Relaxed structures: SnGe

The crystal structure of SnGe was changed from I-4m2 to NiAs type, wurtzite or zinc blende. The composition was held, and the atoms and the lattice relaxed within each structure's symmetry.

SnGe (I-4m2), unstable to distortion according to a learned potential, relaxed in LDA:
{"group": "I-4m2", "cell": {"a": 5.421, "c": 2.997}, "sites": [["Ge", "2a", 0, 0, 0], ["Sn", "2c", 0, 0.5, 0.25]]}
